Relaxed structures: Ag2ZnSiO4

In Ag2ZnSiO4, one Zn atom in 4 was replaced by Cd, Au or Hg. All runs used one cell of 32 atoms, in which the atoms and the lattice relaxed.

Ag2ZnSiO4 (Pc), relaxed in r2SCAN+rVV10:
{"group": "Pc", "cell": {"a": 5.453, "b": 5.403, "c": 8.748, "beta": 127.42}, "sites": [["Ag", "2a", 0.7575, 0.2946, 0.257], ["Ag", "2a", 0.9694, 0.1994, 0.9868], ["O", "2a", 0.2077, 0.2057, 0.5594], ["O", "2a", 0.349, 0.3967, 0.2764], ["O", "2a", 0.5014, 0.1573, 0.9399], ["O", "2a", 0.9097, 0.2914, 0.7078], ["Si", "2a", 0.2409, 0.3137, 0.7457], ["Zn", "2a", 0.4953, 0.1906, 0.498]]}

Ag2ZnSiO4 (Pc), relaxed in r2SCANh:
{"group": "Pc", "cell": {"a": 5.444, "b": 5.468, "c": 8.768, "beta": 127.53}, "sites": [["Ag", "2a", 0.0194, 0.1992, 0.0071], ["Ag", "2a", 0.248, 0.3015, 0.7487], ["O", "2a", 0.0901, 0.2885, 0.2908], ["O", "2a", 0.4994, 0.1505, 0.0633], ["O", "2a", 0.6486, 0.4049, 0.7197], ["O", "2a", 0.7967, 0.2079, 0.4422], ["Si", "2a", 0.7596, 0.3099, 0.2543], ["Zn", "2a", 0.5072, 0.1921, 0.5029]]}

Cd substituting for Zn in Ag2ZnSiO4 (Pc), 1 in 4, relaxed in HSE06:
32
Lattice="5.4995 -5.5885 0.0218 -5.5331 -5.6234 0.0141 5.4556 0.04 -6.9688" pbc="T T T"
Ag 5.379 -10.152 -6.916
O 6.269 -1.209 -6.567
O 6.27 -6.603 -6.544
O 3.846 -7.13 -5.504
O 3.849 -1.554 -5.494
Ag 2.635 -9.389 -5.257
Si 5.46 -7.224 -5.265
Si 5.454 -1.776 -5.262
Ag 2.753 -3.801 -5.219
O 5.929 -8.779 -5.099
O 5.79 -3.365 -5.051
O 0.399 -6.6 -3.903
O 5.835 -6.393 -3.894
Ag 2.745 -6.719 -3.48
Cd -0.1 -4.537 -3.524
Zn 5.428 -4.502 -3.491
Ag 2.673 -1.153 -3.48
O 3.284 -10.034 -3.09
O 3.498 -4.421 -3.062
O 0.958 -9.547 -1.947
O 1.139 -3.885 -1.896
Ag -0.044 -1.714 -1.756
Si 2.574 -9.467 -1.733
Ag -0.016 -7.311 -1.68
Si 2.754 -3.846 -1.718
O 3.059 -7.92 -1.469
O 3.213 -2.29 -1.481
O -2.503 -4.794 -0.455
O 3.163 -4.769 -0.42
Ag -0.181 -4.524 -0.103
Zn -2.806 -6.695 -0.007
Zn 2.734 -6.654 0.007

Cd substituting for Zn in Ag2ZnSiO4 (Pc), 1 in 4, relaxed in PBEsol:
32
Lattice="5.4402 -5.5399 0.1512 -5.4737 -5.5747 0.0865 5.3602 0.1669 -6.847" pbc="T T T"
Zn 8.081 -6.413 -6.676
O 6.154 -1.122 -6.481
O 6.157 -6.433 -6.359
O 3.742 -6.93 -5.256
O 3.748 -1.426 -5.334
Si 5.367 -7.072 -5.069
Si 5.361 -1.682 -5.15
Ag 2.668 -3.658 -4.967
Ag 2.594 -9.157 -4.919
O 5.815 -8.644 -4.921
O 5.69 -3.281 -4.934
O 0.442 -6.433 -3.752
O 5.814 -6.238 -3.713
Cd -0.137 -4.375 -3.406
Zn 5.351 -4.363 -3.344
Ag 2.625 -1.21 -3.299
Ag 2.746 -6.741 -3.198
O 3.182 -10.01 -2.863
O 3.421 -4.428 -2.943
O 1.087 -3.739 -1.755
Ag 0.029 -1.52 -1.785
O 0.886 -9.324 -1.717
Ag 0.072 -7.013 -1.619
Si 2.714 -3.789 -1.594
Si 2.513 -9.362 -1.506
O 3.286 -2.257 -1.39
O 3.121 -7.847 -1.263
O -2.556 -4.727 -0.319
O 3.083 -4.698 -0.262
Ag -0.267 -4.53 -0.106
Zn -2.774 -6.63 0.108
Ag -0.12 -10.227 0.154

Cd substituting for Zn in Ag2ZnSiO4 (Pc), 1 in 4, relaxed in r2SCAN:
32
Lattice="5.4736 -5.527 0.0811 -5.514 -5.5683 0.0413 5.4129 0.0968 -6.9351" pbc="T T T"
Zn 8.145 -6.484 -6.851
O 6.234 -6.464 -6.458
O 6.233 -1.174 -6.532
O 3.812 -6.992 -5.424
O 3.814 -1.486 -5.45
Si 5.425 -7.102 -5.19
Si 5.416 -1.731 -5.225
Ag 2.613 -9.264 -5.132
Ag 2.725 -3.767 -5.125
O 5.889 -8.66 -5.036
O 5.737 -3.324 -5.018
O 0.401 -6.502 -3.846
O 5.813 -6.288 -3.814
Cd -0.126 -4.434 -3.482
Ag 2.727 -6.684 -3.393
Zn 5.398 -4.406 -3.429
Ag 2.645 -1.187 -3.431
O 3.225 -9.951 -2.994
O 3.473 -4.389 -3.011
O 0.913 -9.372 -1.858
O 1.124 -3.785 -1.853
Ag -0.03 -1.588 -1.752
Si 2.74 -3.789 -1.671
Si 2.53 -9.35 -1.642
Ag 0.01 -7.089 -1.636
O 3.073 -7.822 -1.388
O 3.248 -2.248 -1.445
O -2.551 -4.734 -0.409
O 3.124 -4.705 -0.362
Ag -0.236 -4.486 -0.132
Zn -2.793 -6.631 0.048
Ag -0.104 -10.139 0.104

Cd substituting for Zn in Ag2ZnSiO4 (Pc), 1 in 4, relaxed in r2SCAN+rVV10:
32
Lattice="5.4358 -5.4916 0.1078 -5.4824 -5.5391 0.0462 5.3647 0.1194 -6.9069" pbc="T T T"
Zn 8.077 -6.428 -6.792
O 6.174 -1.151 -6.512
O 6.17 -6.394 -6.422
O 3.763 -6.94 -5.374
O 3.765 -1.465 -5.415
Si 5.377 -7.04 -5.151
Si 5.367 -1.703 -5.198
Ag 2.593 -9.206 -5.083
Ag 2.707 -3.758 -5.091
O 5.853 -8.593 -5
O 5.698 -3.292 -4.987
O 0.391 -6.437 -3.825
O 5.773 -6.23 -3.779
Cd -0.14 -4.373 -3.462
Zn 5.359 -4.355 -3.395
Ag 2.617 -1.197 -3.394
Ag 2.694 -6.654 -3.339
O 3.178 -9.907 -2.958
O 3.437 -4.372 -2.992
O 0.882 -9.285 -1.814
O 1.102 -3.737 -1.829
Ag -0.025 -1.537 -1.755
Si 2.717 -3.764 -1.651
Si 2.499 -9.293 -1.604
Ag 0.019 -6.996 -1.629
O 3.073 -7.778 -1.353
O 3.251 -2.234 -1.427
O -2.555 -4.712 -0.397
O 3.094 -4.68 -0.343
Ag -0.253 -4.446 -0.119
Ag -0.119 -10.086 0.136
Zn -2.778 -6.602 0.066

Cd substituting for Zn in Ag2ZnSiO4 (Pc), 1 in 4, relaxed in r2SCANh:
32
Lattice="5.4636 -5.527 0.0497 -5.5017 -5.5662 0.0233 5.4104 0.065 -6.9364" pbc="T T T"
Ag 5.321 -10.044 -6.853
O 6.227 -6.492 -6.485
O 6.225 -1.19 -6.535
O 3.811 -7.033 -5.457
O 3.812 -1.519 -5.46
Ag 2.615 -9.294 -5.196
Si 5.421 -7.126 -5.217
Ag 2.733 -3.791 -5.169
Si 5.411 -1.751 -5.232
O 5.895 -8.675 -5.06
O 5.742 -3.337 -5.025
O 0.395 -6.523 -3.869
O 5.795 -6.31 -3.843
Cd -0.116 -4.462 -3.496
Zn 5.392 -4.431 -3.451
Ag 2.645 -1.167 -3.451
Ag 2.719 -6.66 -3.436
O 3.233 -9.935 -3.044
O 3.471 -4.379 -3.035
O 0.922 -9.403 -1.901
O 1.126 -3.809 -1.874
Si 2.535 -9.355 -1.69
Ag -0.002 -7.142 -1.652
Si 2.737 -3.795 -1.695
Ag -0.046 -1.633 -1.747
O 3.222 -2.252 -1.462
O 3.051 -7.824 -1.429
O -2.521 -4.741 -0.438
O 3.135 -4.713 -0.397
Ag -0.214 -4.473 -0.124
Zn -2.789 -6.631 0.018
Zn 2.722 -6.583 0.045

Hg substituting for Zn in Ag2ZnSiO4 (Pc), 1 in 4, relaxed in HSE06:
32
Lattice="5.5 -5.5924 0.0275 -5.5547 -5.6492 0.0343 5.4746 0.0664 -6.9706" pbc="T T T"
Ag 5.366 -10.187 -6.873
O 6.294 -1.198 -6.562
O 6.283 -6.551 -6.53
O 3.865 -7.138 -5.489
O 3.87 -1.527 -5.489
Ag 2.619 -9.38 -5.266
Si 5.482 -7.192 -5.257
Si 5.473 -1.761 -5.258
Ag 2.798 -3.817 -5.205
O 6.006 -8.736 -5.125
O 5.798 -3.352 -5.043
O 0.412 -6.627 -3.872
O 5.843 -6.374 -3.877
Hg -0.173 -4.504 -3.564
Ag 2.756 -6.724 -3.456
Zn 5.446 -4.482 -3.473
Ag 2.681 -1.191 -3.474
O 3.181 -10.078 -3.081
O 3.509 -4.43 -3.054
O 0.916 -9.542 -1.888
O 1.146 -3.884 -1.878
Ag -0.048 -1.731 -1.762
Si 2.533 -9.487 -1.696
Ag -0.036 -7.287 -1.656
Si 2.763 -3.856 -1.713
O 3.227 -2.301 -1.471
O 3.055 -7.952 -1.445
O -2.528 -4.824 -0.44
O 3.168 -4.786 -0.418
Ag -0.203 -4.519 -0.11
Zn -2.822 -6.727 0.017
Zn 2.729 -6.669 0.02

Hg substituting for Zn in Ag2ZnSiO4 (Pc), 1 in 4, relaxed in PBEsol:
32
Lattice="5.3281 -5.4463 0.1102 -5.553 -5.671 0.2074 5.4456 0.3091 -6.9468" pbc="T T T"
Zn 8.001 -6.231 -6.762
Zn 2.536 -6.376 -6.716
O 6.198 -0.994 -6.559
O 6.08 -6.228 -6.445
O 3.806 -1.26 -5.381
O 3.727 -6.823 -5.255
Si 5.422 -1.504 -5.194
Si 5.363 -6.882 -5.126
O 5.91 -8.442 -5.043
Ag 2.82 -3.642 -4.983
Ag 2.499 -9.08 -4.934
O 5.729 -3.111 -4.949
O 5.824 -6.079 -3.762
O 0.446 -6.324 -3.702
Hg -0.383 -4.163 -3.621
Zn 5.311 -4.225 -3.386
Ag 2.784 -1.244 -3.342
Ag 2.773 -6.752 -3.207
O 3.393 -4.412 -2.927
O 2.945 -10.047 -2.773
O 0.997 -3.764 -1.81
Ag -0.01 -1.577 -1.835
O 0.698 -9.28 -1.598
Ag -0.138 -6.947 -1.642
Si 2.619 -3.772 -1.616
Si 2.326 -9.333 -1.419
O 3.182 -2.241 -1.377
O 2.947 -7.818 -1.236
O 2.971 -4.673 -0.267
O -2.614 -4.791 -0.199
Ag -0.305 -4.423 -0.099
Ag -0.316 -10.265 0.21

Hg substituting for Zn in Ag2ZnSiO4 (Pc), 1 in 4, relaxed in r2SCAN:
32
Lattice="5.4002 -5.4879 0.0735 -5.5522 -5.6402 0.1341 5.4577 0.2035 -6.9898" pbc="T T T"
Ag 5.229 -10.01 -6.797
Zn 2.596 -6.494 -6.842
O 6.251 -1.095 -6.578
O 6.174 -6.322 -6.499
O 3.838 -1.37 -5.466
O 3.802 -6.967 -5.388
Si 5.426 -6.98 -5.209
Si 5.441 -1.607 -5.245
Ag 2.552 -9.194 -5.114
O 5.998 -8.517 -5.1
Ag 2.844 -3.77 -5.11
O 5.751 -3.2 -4.995
O 0.409 -6.412 -3.802
O 5.817 -6.18 -3.831
Hg -0.333 -4.243 -3.638
Zn 5.386 -4.312 -3.423
Ag 2.723 -1.25 -3.429
Ag 2.715 -6.689 -3.334
O 3.462 -4.397 -2.988
O 3.016 -10.035 -2.909
O 1.074 -3.809 -1.876
Ag -0.042 -1.618 -1.799
O 0.788 -9.339 -1.717
Ag -0.104 -7.014 -1.659
Si 2.685 -3.8 -1.671
Si 2.406 -9.369 -1.537
O 3.204 -2.265 -1.42
O 3.007 -7.859 -1.329
O 3.053 -4.719 -0.354
O -2.587 -4.806 -0.313
Ag -0.247 -4.413 -0.114
Zn 2.63 -6.586 0.109

Hg substituting for Zn in Ag2ZnSiO4 (Pc), 1 in 4, relaxed in r2SCAN+rVV10:
32
Lattice="5.3316 -5.4452 0.0959 -5.5121 -5.6258 0.1622 5.4074 0.2486 -6.9796" pbc="T T T"
Zn 2.549 -6.439 -6.792
Zn 7.985 -6.312 -6.836
Ag 5.144 -9.901 -6.73
O 6.166 -1.056 -6.587
O 6.073 -6.246 -6.487
O 3.779 -1.31 -5.427
O 3.732 -6.903 -5.327
Si 5.357 -6.897 -5.178
Si 5.383 -1.542 -5.231
Ag 2.503 -9.135 -5.068
O 5.947 -8.427 -5.059
Ag 2.833 -3.752 -5.083
O 5.695 -3.132 -4.963
O 0.421 -6.314 -3.789
O 5.773 -6.089 -3.816
Hg -0.372 -4.154 -3.636
Zn 5.323 -4.236 -3.396
Ag 2.71 -1.261 -3.381
Ag 2.692 -6.68 -3.255
O 3.406 -4.385 -2.971
O 2.947 -9.999 -2.854
O 1.029 -3.759 -1.86
Ag -0.022 -1.546 -1.823
O 0.738 -9.25 -1.653
Ag -0.116 -6.918 -1.672
Si 2.639 -3.781 -1.655
Si 2.354 -9.323 -1.481
O 3.195 -2.263 -1.393
O 2.996 -7.831 -1.273
O -2.588 -4.807 -0.283
O 2.994 -4.707 -0.342
Ag -0.256 -4.369 -0.091

Hg substituting for Zn in Ag2ZnSiO4 (Pc), 1 in 4, relaxed in r2SCANh:
32
Lattice="5.4455 -5.5156 0.0477 -5.5308 -5.6023 0.0699 5.4453 0.1154 -6.9557" pbc="T T T"
Ag 5.298 -10.048 -6.792
O 6.259 -1.162 -6.551
O 6.229 -6.412 -6.488
O 3.845 -1.459 -5.463
O 3.833 -7.037 -5.437
Ag 2.591 -9.257 -5.212
Si 5.448 -7.066 -5.217
Ag 2.809 -3.802 -5.162
Si 5.443 -1.698 -5.237
O 5.999 -8.599 -5.086
O 5.759 -3.286 -5.012
O 0.419 -6.499 -3.837
O 5.809 -6.26 -3.837
Hg -0.254 -4.369 -3.547
Ag 2.731 -6.661 -3.403
Zn 5.409 -4.384 -3.437
Ag 2.679 -1.225 -3.45
O 3.072 -9.988 -3.02
O 3.482 -4.384 -3.031
O 1.123 -3.818 -1.869
O 0.847 -9.38 -1.804
Ag -0.049 -1.649 -1.764
Ag -0.051 -7.085 -1.652
Si 2.735 -3.807 -1.697
Si 2.462 -9.372 -1.632
O 3.032 -7.857 -1.398
O 3.225 -2.267 -1.449
O -2.546 -4.787 -0.402
O 3.126 -4.735 -0.403
Ag -0.227 -4.443 -0.121
Zn -2.819 -6.674 0.067
Zn 2.69 -6.596 0.059
